Computed properties of W2Ru6Al3Ga (I4mm)

This crystal was derived from WRu3Al2 (P4/mmm) by replacing 25% of the Al by Ga in an ordered pattern.

We optimised the atoms and lattice with plane-wave PBEsol in our DFT code, keeping the symmetry. We then ran SCAN+rVV10 (VASP) on the result. For comparison we relaxed it with the machine-learned potential PET-MAD-S 1.6 and r2SCAN (our DFT code).

Computing times, on virtual CPUs of a shared AMD EPYC server
Method | k-points | One run
PBEsol (our DFT code) | 7×7×7 | 71 s on 1 CPU
SCAN+rVV10 (VASP) | 7×7×7 | not given
r2SCAN (our DFT code) | 7×7×7 | 60 s on 1 CPU
PET-MAD-S 1.6 | n/a | under 1 s on 1 CPU
One run is the wall time to compute the 12-atom cell from scratch, at fixed geometry with those k-points, plus any analysis of its bands, orbitals and charges, which differs between methods.

PBEsol: This metal's shear constants change too much with the k-mesh or smearing to give. SCAN+rVV10 is the meta-GGA SCAN with nonlocal correlation for dispersion forces. The density of states is a broadened average over interpolated bands, and can be 20% or more from the value at the Fermi level itself.

The crystal is tetragonal (I4mm). Its primitive cell in fractional coordinates:
a, b, c = 4.241, 4.241, 9.615 Å; α, β, γ = 102.74°, 102.74°, 90°
Ga 0.1715 0.1715 0.343
Al 0.672 0.672 0.3439
Al 0.3285 0.3285 0.657
Al 0.8282 0.8282 0.6563
Ru 0.2501 0.7501 0.5001
Ru 0.7501 0.2501 0.5001
Ru 0.086 0.586 0.1719
Ru 0.586 0.086 0.1719
Ru 0.4141 0.9141 0.8283
Ru 0.9141 0.4141 0.8283
W 0.9999 0.9999 0.9998
W 0.4996 0.4996 0.9993

Property | PBEsol | PET-MAD-S 1.6 | SCAN+rVV10 | r2SCAN
Formation energy (eV/atom) | −0.419 | −0.459 | n/a | −0.474
Volume per atom (Å³) | 13.69 | 13.84 | n/a | 13.83
Bulk modulus (GPa) | 247 | 218 | n/a | 244
Density of states within 0.4 eV of E_F (states/eV per atom) | 0.55 | n/a | 0.49 | 0.49

It has no band gap in PBEsol, and the states at the Fermi level are mainly Ru d and W d.

At 0 K, PBEsol finds no imaginary vibration at the zone centre, though PET-MAD-S 1.6 finds a vibration that is very soft or unstable.